Orthorhombic SrPd5Bi2 from first principles

The starting structure is a calculated one from the Alexandria database (agm003476707).

Our DFT code relaxed the cell in r2SCAN, with our DFT code's soft PAW datasets, plane waves to 500 eV, Gaussian smearing of 0.1 eV. That geometry also served for the hybrid HSE06 (our DFT code). A copy was also relaxed with PBEsol (our DFT code) and the machine-learned potential MACE-MPA-0.

Computing times, on virtual CPUs of a shared AMD EPYC server
Method | k-points | One run
r2SCAN (our DFT code) | 9×9×9 | 2.5 min on 1 CPU
r2SCAN (VASP) | 9×9×9 | not given
PBEsol (our DFT code) | 9×9×9 | 92 s on 1 CPU
mTASK (VASP) | 9×9×9 | not given
r2SCAN+SOC (our DFT code) | 9×9×9 | 2.3 min on 6 CPUs
HSE06 (our DFT code) | 9×9×9 | 2.2 min on 16 CPUs
MACE-MPA-0 | n/a | under 1 s on 1 CPU
One run is the wall time to compute the 8-atom cell from scratch, at fixed geometry with those k-points, plus any analysis of its bands, orbitals and charges, which differs between methods.

HSE06 tends to make a metal's bands too wide and its moments too large, so a GGA is often nearer to measurement. The density of states is a broadened average over interpolated bands, and can be 20% or more from the value at the Fermi level itself.

Method | Formation energy (eV/atom) | Volume per atom (Å³) | Density of states at E_F (states/eV per atom) | Highest phonon at Γ (cm⁻¹)
r2SCAN | −0.400 | 21.41 | 0.46 | n/a
HSE06 | n/a | n/a | 0.32 | n/a
PBEsol | −0.364 | 20.80 | 0.52 | 187
MACE-MPA-0 | −0.397 | 21.90 | n/a | 163

It has no band gap in r2SCAN. It has none in HSE06 either.

At 0 K, PBEsol finds it unstable, with imaginary vibration at the zone centre (down to 37i cm⁻¹).

The crystal is orthorhombic (Immm). Its primitive cell in JSON:
{"lattice_angstrom": [[-4.239, 0.0, 0.0], [0.0, 7.0306, 0.0], [2.1195, -3.5153, -5.7471]], "species": ["Sr", "Pd", "Pd", "Pd", "Pd", "Pd", "Bi", "Bi"], "fractional": [[0.0, 0.0, 0.0], [0.0, 0.5, 0.0], [0.6216, 0.8165, 0.2432], [0.3784, 0.1835, 0.7568], [0.6216, 0.4266, 0.2432], [0.3784, 0.5734, 0.7568], [0.2364, 0.7364, 0.4728], [0.7636, 0.2636, 0.5272]]}